Relaxed structures: YCoZn4

Hydrostatic pressure was applied to YCoZn4. The atoms and the lattice relaxed at each pressure.

YCoZn4 (F-43m), relaxed in optPBE-vdW (VASP):
{"group": "F-43m", "cell": {"a": 7.249}, "sites": [["Co", "4c", 0.25, 0.25, 0.25], ["Y", "4a", 0, 0, 0], ["Zn", "16e", 0.1237, 0.1237, 0.6237]]}

YCoZn4 (F-43m), relaxed in rSCAN (VASP):
{"group": "F-43m", "cell": {"a": 7.148}, "sites": [["Co", "4c", 0.25, 0.25, 0.25], ["Y", "4a", 0, 0, 0], ["Zn", "16e", 0.1237, 0.1237, 0.6237]]}

YCoZn4 (F-43m), relaxed in HSE06 (VASP):
{"group": "F-43m", "cell": {"a": 7.189}, "sites": [["Co", "4c", 0.25, 0.25, 0.25], ["Y", "4a", 0, 0, 0], ["Zn", "16e", 0.1237, 0.1237, 0.6237]]}

YCoZn4 (F-43m), at 2.5 GPa, relaxed in r2SCAN (VASP):
{"group": "F-43m", "cell": {"a": 7.094}, "sites": [["Co", "4c", 0.25, 0.25, 0.25], ["Y", "4a", 0, 0, 0], ["Zn", "16e", 0.1237, 0.1237, 0.6237]]}

YCoZn4 (F-43m), at 2.5 GPa, relaxed in PBEsol (VASP):
{"group": "F-43m", "cell": {"a": 7.048}, "sites": [["Co", "4c", 0.25, 0.25, 0.25], ["Y", "4a", 0, 0, 0], ["Zn", "16e", 0.1237, 0.1237, 0.6237]]}

YCoZn4 (F-43m), at 2.5 GPa, relaxed in optPBE-vdW (VASP):
{"group": "F-43m", "cell": {"a": 7.188}, "sites": [["Co", "4c", 0.25, 0.25, 0.25], ["Y", "4a", 0, 0, 0], ["Zn", "16e", 0.1237, 0.1237, 0.6237]]}

YCoZn4 (F-43m), at 2.5 GPa, relaxed in rSCAN (VASP):
{"group": "F-43m", "cell": {"a": 7.092}, "sites": [["Co", "4c", 0.25, 0.25, 0.25], ["Y", "4a", 0, 0, 0], ["Zn", "16e", 0.1237, 0.1237, 0.6237]]}

YCoZn4 (F-43m), at 2.5 GPa, relaxed in HSE06 (VASP):
{"group": "F-43m", "cell": {"a": 7.132}, "sites": [["Co", "4c", 0.25, 0.25, 0.25], ["Y", "4a", 0, 0, 0], ["Zn", "16e", 0.1237, 0.1237, 0.6237]]}

YCoZn4 (F-43m), at 5 GPa, relaxed in r2SCAN (VASP):
{"group": "F-43m", "cell": {"a": 7.047}, "sites": [["Co", "4c", 0.25, 0.25, 0.25], ["Y", "4a", 0, 0, 0], ["Zn", "16e", 0.1237, 0.1237, 0.6237]]}

YCoZn4 (F-43m), at 5 GPa, relaxed in PBEsol (VASP):
{"group": "F-43m", "cell": {"a": 7.002}, "sites": [["Co", "4c", 0.25, 0.25, 0.25], ["Y", "4a", 0, 0, 0], ["Zn", "16e", 0.1237, 0.1237, 0.6237]]}

YCoZn4 (F-43m), at 5 GPa, relaxed in optPBE-vdW (VASP):
{"group": "F-43m", "cell": {"a": 7.133}, "sites": [["Co", "4c", 0.25, 0.25, 0.25], ["Y", "4a", 0, 0, 0], ["Zn", "16e", 0.1237, 0.1237, 0.6237]]}

YCoZn4 (F-43m), at 5 GPa, relaxed in rSCAN (VASP):
{"group": "F-43m", "cell": {"a": 7.045}, "sites": [["Co", "4c", 0.25, 0.25, 0.25], ["Y", "4a", 0, 0, 0], ["Zn", "16e", 0.1236, 0.1236, 0.6236]]}

YCoZn4 (F-43m), at 5 GPa, relaxed in HSE06 (VASP):
{"group": "F-43m", "cell": {"a": 7.082}, "sites": [["Co", "4c", 0.25, 0.25, 0.25], ["Y", "4a", 0, 0, 0], ["Zn", "16e", 0.1237, 0.1237, 0.6237]]}

YCoZn4 (F-43m), at 7.5 GPa, relaxed in r2SCAN (VASP):
{"group": "F-43m", "cell": {"a": 7.004}, "sites": [["Co", "4c", 0.25, 0.25, 0.25], ["Y", "4a", 0, 0, 0], ["Zn", "16e", 0.1237, 0.1237, 0.6237]]}

YCoZn4 (F-43m), at 7.5 GPa, relaxed in PBEsol (VASP):
{"group": "F-43m", "cell": {"a": 6.961}, "sites": [["Co", "4c", 0.25, 0.25, 0.25], ["Y", "4a", 0, 0, 0], ["Zn", "16e", 0.1237, 0.1237, 0.6237]]}

YCoZn4 (F-43m), at 7.5 GPa, relaxed in optPBE-vdW (VASP):
{"group": "F-43m", "cell": {"a": 7.085}, "sites": [["Co", "4c", 0.25, 0.25, 0.25], ["Y", "4a", 0, 0, 0], ["Zn", "16e", 0.1237, 0.1237, 0.6237]]}

YCoZn4 (F-43m), at 7.5 GPa, relaxed in rSCAN (VASP):
{"group": "F-43m", "cell": {"a": 7.002}, "sites": [["Co", "4c", 0.25, 0.25, 0.25], ["Y", "4a", 0, 0, 0], ["Zn", "16e", 0.1237, 0.1237, 0.6237]]}

YCoZn4 (F-43m), at 7.5 GPa, relaxed in HSE06 (VASP):
{"group": "F-43m", "cell": {"a": 7.036}, "sites": [["Co", "4c", 0.25, 0.25, 0.25], ["Y", "4a", 0, 0, 0], ["Zn", "16e", 0.1237, 0.1237, 0.6237]]}

YCoZn4 (F-43m), at 10 GPa, relaxed in r2SCAN (VASP):
{"group": "F-43m", "cell": {"a": 6.964}, "sites": [["Co", "4c", 0.25, 0.25, 0.25], ["Y", "4a", 0, 0, 0], ["Zn", "16e", 0.1237, 0.1237, 0.6237]]}

YCoZn4 (F-43m), at 10 GPa, relaxed in PBEsol (VASP):
{"group": "F-43m", "cell": {"a": 6.923}, "sites": [["Co", "4c", 0.25, 0.25, 0.25], ["Y", "4a", 0, 0, 0], ["Zn", "16e", 0.1237, 0.1237, 0.6237]]}

YCoZn4 (F-43m), at 10 GPa, relaxed in optPBE-vdW (VASP):
{"group": "F-43m", "cell": {"a": 7.04}, "sites": [["Co", "4c", 0.25, 0.25, 0.25], ["Y", "4a", 0, 0, 0], ["Zn", "16e", 0.1238, 0.1238, 0.6238]]}

YCoZn4 (F-43m), at 10 GPa, relaxed in rSCAN (VASP):
{"group": "F-43m", "cell": {"a": 6.964}, "sites": [["Co", "4c", 0.25, 0.25, 0.25], ["Y", "4a", 0, 0, 0], ["Zn", "16e", 0.1237, 0.1237, 0.6237]]}

YCoZn4 (F-43m), at 10 GPa, relaxed in HSE06 (VASP):
{"group": "F-43m", "cell": {"a": 6.994}, "sites": [["Co", "4c", 0.25, 0.25, 0.25], ["Y", "4a", 0, 0, 0], ["Zn", "16e", 0.1237, 0.1237, 0.6237]]}
